Computed properties of MnNb5Ge2 (P-4m2)

This crystal was built from Mo3Ge (Pm-3n) by replacing Mo by Mn, then replacing 83.3% of the Mn by Nb in an ordered pattern.

How was it computed?
We optimised the atoms and lattice with plane-wave PBEsol, keeping the symmetry. For comparison we relaxed it with the machine-learned potential PET-OMat-S and r2SCAN.

Computing times, on virtual CPUs of a shared AMD EPYC server
Method | k-points | One run
PBEsol | 8×8×8 | 58 s on 1 CPU
r2SCAN | 8×8×8 | 55 s on 1 CPU
PET-OMat-S | n/a | under 1 s on 1 CPU
One run is the wall time to compute the 8-atom cell from scratch, at fixed geometry with those k-points, plus any analysis of its bands, orbitals and charges, which differs between methods.

The properties listed below are for a state with no moment on Mn. The formation energy's elemental references include antiferromagnetic fcc Mn. The density of states is a broadened average over interpolated bands, and can be 20% or more from the value at the Fermi level itself. A review of the runs doubts the bulk modulus, shear modulus, volume per atom, density of states and formation energy from r2SCAN, as a missing or small moment may come from starting with too little spin, or none.

Where are the atoms?
The crystal is tetragonal (P-4m2). Its primitive cell in fractional coordinates:
a, b, c = 5.029, 4.969, 5.029 Å; α, β, γ = 90°, 90°, 90°
Ge 0 0.9991 0
Ge 0.5 0.5009 0.5
Nb 0.2509 0.0027 0.5
Nb 0.7491 0.0027 0.5
Nb 0.5 0.75 0
Nb 0 0.4973 0.7509
Nb 0 0.4973 0.2491
Mn 0.5 0.25 0

What does the calculation predict?
Property | Method and value
Formation energy (eV/atom) | PBEsol gives −0.314, PET-OMat-S gives −0.224, r2SCAN gives −0.243
Volume per atom (Å³) | PBEsol gives 15.71, PET-OMat-S gives 16.35, r2SCAN gives 16.06
Bulk modulus (GPa) | PBEsol gives 198, PET-OMat-S gives 164, r2SCAN gives 191
Density of states within 0.4 eV of E_F (states/eV per atom) | PBEsol gives 0.81, r2SCAN gives 0.74
Shear modulus (GPa) | PBEsol gives 95, PET-OMat-S gives 72, r2SCAN gives 93

It has no band gap in PBEsol, and the states at the Fermi level are mainly Nb d.

What is known of its stability?
At 0 K, PBEsol finds no imaginary vibration at the zone centre. Its PBEsol energy of mixing from Mn3Ge and Nb3Ge in the Pm-3n structure is −16 meV/atom.